Relaxed structures: CaScSb

One point defect at a time was put into CaScSb: Sc vacancy; Sb vacancy. The perfect cell has 24 atoms. Its lattice was held, and the atoms relaxed.

CaScSb (P4/nmm), relaxed in PBEsol:
{"group": "P4/nmm", "origin": 2, "cell": {"a": 4.411, "c": 8.117}, "sites": [["Ca", "2c", 0.25, 0.25, 0.3458], ["Sb", "2c", 0.25, 0.25, 0.7476], ["Sc", "2a", 0.25, 0.75, 0]]}

A neutral Sc vacancy in CaScSb (P4/nmm), 24-atom cell, relaxed in r2SCAN:
{"group": "I-4m2", "cell": {"a": 8.91, "c": 16.434}, "sites": [["Ca", "8i", 0, 0.249, 0.8267], ["Ca", "8i", 0, 0.2502, 0.3275], ["Sb", "8i", 0, 0.2498, 0.6209], ["Sb", "8i", 0, 0.252, 0.1305], ["Sc", "2b", 0, 0, 0.5], ["Sc", "4f", 0, 0.5, 0.0002], ["Sc", "8g", 0.229, 0.229, 0]]}

A neutral Sc vacancy in CaScSb (P4/nmm), 24-atom cell, relaxed in PBEsol:
{"group": "I-4m2", "cell": {"a": 8.823, "c": 16.234}, "sites": [["Ca", "8i", 0, 0.2488, 0.8274], ["Ca", "8i", 0, 0.2495, 0.3255], ["Sb", "8i", 0, 0.2512, 0.1201], ["Sb", "8i", 0, 0.2512, 0.6301], ["Sc", "2a", 0, 0, 0], ["Sc", "4f", 0, 0.5, 0.5017], ["Sc", "8g", 0.2307, 0.2307, 0.5]]}

A neutral Sb vacancy in CaScSb (P4/nmm), 24-atom cell, relaxed in r2SCAN:
{"group": "I4mm", "cell": {"a": 8.91, "c": 16.434}, "sites": [["Ca", "2a", 0, 0, 0.1709], ["Ca", "2a", 0, 0, 0.6718], ["Ca", "4b", 0, 0.5, 0.172], ["Ca", "8c", 0.2499, 0.2499, 0.3275], ["Sb", "2a", 0, 0, 0.8726], ["Sb", "4b", 0, 0.5, 0.3707], ["Sb", "8c", 0.2491, 0.2491, 0.1285], ["Sc", "8d", 0, 0.2485, 0.501], ["Sc", "8d", 0, 0.2517, 0.9994]]}

A neutral Sb vacancy in CaScSb (P4/nmm), 24-atom cell, relaxed in PBEsol:
{"group": "I4mm", "cell": {"a": 8.823, "c": 16.234}, "sites": [["Ca", "2a", 0, 0, 0.1726], ["Ca", "2a", 0, 0, 0.6724], ["Ca", "4b", 0, 0.5, 0.1726], ["Ca", "8c", 0.2493, 0.2493, 0.3271], ["Sb", "2a", 0, 0, 0.8743], ["Sb", "4b", 0, 0.5, 0.3719], ["Sb", "8c", 0.2491, 0.2491, 0.1274], ["Sc", "8d", 0, 0.2471, 0.5006], ["Sc", "8d", 0, 0.2527, 0.9994]]}
